Computed properties of TaPt2Se4STe (Cm)

TaPt2Se4STe was modelled from TaPt2Se5Te (Cm; itself made from PtSe2 by substitution) by replacing 20% of the Se by S in an ordered pattern.

Method
r2SCAN+D3(BJ): meta-GGA DFT, gave the structure
HSE06+D3(BJ): hybrid DFT, relaxed for itself

Computing times, on virtual CPUs of a shared AMD EPYC server
Method | k-points | One run
r2SCAN+D3(BJ) | 9×9×4 | 4 min on 1 CPU
HSE06+D3(BJ) | 9×9×4 | 92 s on 12 CPUs
One run is the wall time to compute the 9-atom cell from scratch, at fixed geometry with those k-points, plus any analysis of its bands, orbitals and charges, which differs between methods.

The formation energy's elemental references include the S8 molecule. HSE06+D3(BJ): In tests on layered crystals, this functional made a layer's own lattice about 1% too small, and put the layers about 3% too close. HSE06+D3(BJ) tends to make a metal's bands too wide and its moments too large, so a GGA is often nearer to measurement. The density of states is a broadened average over interpolated bands, and can be 20% or more from the value at the Fermi level itself.

Properties
Formation energy (eV/atom): r2SCAN+D3(BJ) gives −0.503, HSE06+D3(BJ) gives −0.511
Volume per atom (Å³): r2SCAN+D3(BJ) gives 22.14, HSE06+D3(BJ) gives 20.57
Density of states within 0.4 eV of E_F (states/eV per atom): r2SCAN+D3(BJ) gives 0.31, HSE06+D3(BJ) gives 0.21

It has no band gap in r2SCAN+D3(BJ), and the states at the Fermi level are mainly Se p and Pt d. It has none in HSE06+D3(BJ) either.

Stability
At 0 K, r2SCAN+D3(BJ) finds no imaginary vibration at the zone centre. Its r2SCAN+D3(BJ) energy of mixing from TaPt2Se5Te and TaPt2S5Te in the Cm structure is +5 meV/atom.

Structure
data_TaPt2Se4STe
_symmetry_space_group_name_H-M 'Cm'
_symmetry_Int_Tables_number 8
_cell_length_a 13.573
_cell_length_b 3.612
_cell_length_c 8.419
_cell_angle_alpha 90
_cell_angle_beta 105.1
_cell_angle_gamma 90
loop_
_atom_site_label
_atom_site_fract_x
_atom_site_fract_y
_atom_site_fract_z
S1 0.2807 0 0.382
Se1 0.0278 0 0.3013
Se2 0.9862 0 0.6333
Se3 0.6225 0 0.0268
Se4 0.3628 0 0.985
Te1 0.7044 0 0.6666
Ta1 0.3674 0 0.6922
Pt1 0.9895 0 0.9696
Pt2 0.6588 0 0.3433